Relaxed structures: Mg2Sc6O

Films of Mg2Sc6O with (111) faces were cut to different thicknesses. Each has the bulk's composition, and bare surfaces. Indices refer to the conventional cell of the ordered crystal (Fm-3m). The in-plane lattice was held at the bulk's, and all atoms relaxed.

The (111) surface of Mg2Sc6O (Fm-3m), 5.2 Å film, relaxed in r2SCAN:
9
Lattice="6.4322 0 0 -3.2161 5.5705 0 0 0 15.5993" pbc="T T F"
Sc -1.533 2.829 6.491
Sc 1.533 2.829 6.491
Sc 0 5.483 6.491
Mg 0 0 6.623
O 0 3.714 7.8
Mg 3.216 1.857 8.976
Sc 0 1.944 9.108
Sc -1.533 4.598 9.108
Sc 1.533 4.598 9.108

The (111) surface of Mg2Sc6O (Fm-3m), 5.2 Å film, relaxed in PBEsol:
9
Lattice="6.3666 0 0 -3.1833 5.5136 0 0 0 15.5993" pbc="T T F"
Sc -1.517 2.8 6.512
Sc 1.517 2.8 6.512
Sc 0 5.428 6.512
Mg 0 0 6.615
O 0 3.676 7.8
Mg 3.183 1.838 8.985
Sc 0 1.924 9.088
Sc -1.517 4.552 9.088
Sc 1.517 4.552 9.088

The (111) surface of Mg2Sc6O (Fm-3m), 10.4 Å film, relaxed in r2SCAN:
18
Lattice="6.4322 0 0 -3.2161 5.5705 0 0 0 20.798" pbc="T T F"
Mg 0 0 6.505
Sc -1.542 2.823 6.456
Sc 1.542 2.823 6.456
Sc 0 5.494 6.456
O 0 3.714 7.84
Mg 3.216 1.857 9.044
Sc 0 1.896 9.051
Sc -1.575 4.623 9.051
Sc 1.575 4.623 9.051
Sc 1.642 0.948 11.747
Sc 4.791 0.948 11.747
Sc 3.216 3.675 11.747
Mg 0 3.714 11.754
O 3.216 1.857 12.958
Mg 0 0 14.293
Sc 3.216 0.076 14.342
Sc 1.674 2.747 14.342
Sc 4.758 2.747 14.342

The (111) surface of Mg2Sc6O (Fm-3m), 10.4 Å film, relaxed in PBEsol:
18
Lattice="6.3666 0 0 -3.1833 5.5136 0 0 0 20.798" pbc="T T F"
Mg 0 0 6.538
Sc -1.522 2.797 6.511
Sc 1.522 2.797 6.511
Sc 0 5.434 6.511
O 0 3.676 7.854
Mg 3.183 1.838 9.06
Sc 0 1.877 9.069
Sc -1.558 4.575 9.069
Sc 1.558 4.575 9.069
Sc 1.626 0.939 11.729
Sc 4.741 0.939 11.729
Sc 3.183 3.636 11.729
Mg 0 3.676 11.738
O 3.183 1.838 12.944
Mg 0 0 14.259
Sc 3.183 0.08 14.287
Sc 1.661 2.717 14.287
Sc 4.706 2.717 14.287

The (111) surface of Mg2Sc6O (Fm-3m), 15.6 Å film, relaxed in r2SCAN:
27
Lattice="6.4322 0 0 -3.2161 5.5705 0 0 0 25.9966" pbc="T T F"
Sc -1.541 2.824 6.434
Sc 1.541 2.824 6.434
Sc 0 5.493 6.434
Mg 0 0 6.485
O 0 3.714 7.813
Sc 0 1.895 9.025
Mg 3.216 1.857 9.02
Sc -1.575 4.623 9.025
Sc 1.575 4.623 9.025
Sc 1.641 0.947 11.711
Sc 4.791 0.947 11.711
Mg 0 3.714 11.683
Sc 3.216 3.676 11.711
O 3.216 1.857 12.998
Mg 0 0 14.314
Sc 3.216 0.038 14.285
Sc 1.641 2.766 14.285
Sc 4.791 2.766 14.285
Sc 0 1.819 16.972
Mg 3.216 1.857 16.977
Sc -1.641 4.661 16.972
Sc 1.641 4.661 16.972
O 0 0 18.183
Mg 0 3.714 19.512
Sc 1.541 0.89 19.563
Sc 4.891 0.89 19.563
Sc 3.216 3.791 19.563

The (111) surface of Mg2Sc6O (Fm-3m), 15.6 Å film, relaxed in PBEsol:
27
Lattice="6.3666 0 0 -3.1833 5.5136 0 0 0 25.9966" pbc="T T F"
Mg 0 0 6.542
Sc -1.522 2.797 6.511
Sc 1.522 2.797 6.511
Sc 0 5.433 6.511
O 0 3.676 7.854
Mg 3.183 1.838 9.06
Sc 0 1.877 9.069
Sc -1.558 4.575 9.069
Sc 1.558 4.575 9.069
Sc 1.624 0.938 11.727
Sc 4.742 0.938 11.727
Sc 3.183 3.638 11.727
Mg 0 3.676 11.696
O 3.183 1.838 12.998
Mg 0 0 14.301
Sc 3.183 0.038 14.27
Sc 1.624 2.738 14.27
Sc 4.742 2.738 14.27
Sc 0 1.799 16.927
Mg 3.183 1.838 16.936
Sc -1.626 4.614 16.927
Sc 1.626 4.614 16.927
O 0 0 18.143
Sc 1.522 0.879 19.486
Sc 4.845 0.879 19.486
Mg 0 3.676 19.455
Sc 3.183 3.756 19.486

The (111) surface of Mg2Sc6O (Fm-3m), 20.8 Å film, relaxed in r2SCAN:
36
Lattice="6.4322 0 0 -3.2161 5.5705 0 0 0 31.1952" pbc="T T F"
Sc -1.541 2.824 6.409
Sc 1.541 2.824 6.409
Sc 0 5.493 6.409
Mg 0 0 6.461
O 0 3.714 7.788
Sc 0 1.895 8.999
Mg 3.216 1.857 8.995
Sc -1.575 4.623 8.999
Sc 1.575 4.623 8.999
Sc 1.642 0.948 11.685
Sc 4.79 0.948 11.685
Mg 0 3.714 11.659
Sc 3.216 3.675 11.685
O 3.216 1.857 12.975
Mg 0 0 14.287
Sc 3.216 0.036 14.258
Sc 1.64 2.767 14.258
Sc 4.793 2.767 14.258
Sc 0 1.82 16.937
Mg 3.216 1.857 16.908
Sc -1.64 4.66 16.937
Sc 1.64 4.66 16.937
O 0 0 18.221
Sc 1.574 0.909 19.51
Sc 4.858 0.909 19.51
Mg 0 3.714 19.536
Sc 3.216 3.753 19.51
Mg 0 0 22.201
Sc -1.575 2.804 22.196
Sc 1.575 2.804 22.196
Sc 0 5.533 22.196
O 0 3.714 23.407
Mg 3.216 1.857 24.734
Sc 0 1.935 24.786
Sc -1.541 4.603 24.786
Sc 1.541 4.603 24.786

The (111) surface of Mg2Sc6O (Fm-3m), 20.8 Å film, relaxed in PBEsol:
36
Lattice="6.3666 0 0 -3.1833 5.5136 0 0 0 31.1952" pbc="T T F"
Mg 0 0 6.544
Sc -1.522 2.797 6.513
Sc 1.522 2.797 6.513
Sc 0 5.433 6.513
O 0 3.676 7.854
Mg 3.183 1.838 9.062
Sc 0 1.877 9.07
Sc -1.558 4.575 9.07
Sc 1.558 4.575 9.07
Sc 1.625 0.938 11.725
Sc 4.742 0.938 11.725
Sc 3.183 3.638 11.725
Mg 0 3.676 11.698
O 3.183 1.838 13
Mg 0 0 14.299
Sc 3.183 0.037 14.27
Sc 1.624 2.738 14.27
Sc 4.743 2.738 14.27
Sc 0 1.801 16.925
Mg 3.183 1.838 16.896
Sc -1.624 4.613 16.925
Sc 1.624 4.613 16.925
O 0 0 18.196
Sc 1.559 0.9 19.47
Sc 4.808 0.9 19.47
Mg 0 3.676 19.497
Sc 3.183 3.714 19.47
Mg 0 0 22.134
Sc -1.558 2.776 22.125
Sc 1.558 2.776 22.125
Sc 0 5.474 22.125
O 0 3.676 23.341
Mg 3.183 1.838 24.652
Sc 0 1.918 24.682
Sc -1.522 4.554 24.682
Sc 1.522 4.554 24.682
